Computed properties of Bi2NCl (R-3m)

This crystal was modelled from Bi2PCl (R-3m; itself made from BiTe by substitution) by replacing P by N.

Quantum ESPRESSO relaxed the cell in PBE, with GBRV 1.5 ultrasoft PBE pseudopotentials, cutoffs of 45 Ry for the orbitals and 360 Ry for the density, and Gaussian smearing of 0.1 eV. A copy was also relaxed with the machine-learned potential PET-MAD-S 1.6.

Computing times, on virtual CPUs of a shared server
Method | k-points | One run
PBE (Quantum ESPRESSO) | 9×9×9 | 96 s on 2 CPUs
PET-MAD-S 1.6 | n/a | under 1 s on 1 CPU
One run is the wall time to compute the 4-atom cell from scratch, at fixed geometry with those k-points, plus any analysis of its bands, orbitals and charges, which differs between methods.

The cell's proportions changed by 29% as it relaxed. A machine-learned potential finds that this structure, once disturbed, distorts and gains at least 268 meV per atom. Spin-orbit coupling is left out of the properties listed below, though the crystal holds Bi.

The crystal is trigonal (R-3m). Its primitive cell in extended XYZ format, in Å:
4
Lattice="1.9727 3.4168 0 -1.9727 3.4168 0 0 -2.2778 7.0154" pbc="T T T"
N 0 0 0
Cl 0 2.278 3.508
Bi 0 0 5.785
Bi 0 4.556 1.23

Bi has 3 Cl at 3.22 and 3 N at 2.59 Å.

Property | PBE | PET-MAD-S 1.6
Band gap (eV) | 0.02 | n/a
Formation energy (eV/atom) | 0.219 | 0.305
Volume per atom (Å³) | 23.64 | 23.09
Highest TO phonon at Γ (cm⁻¹) | n/a | 327

At 0 K, local-orbital PBE in the program CP2K finds it unstable, with imaginary vibration at the zone centre (down to 57i cm⁻¹). In PBE it is unstable against its elements.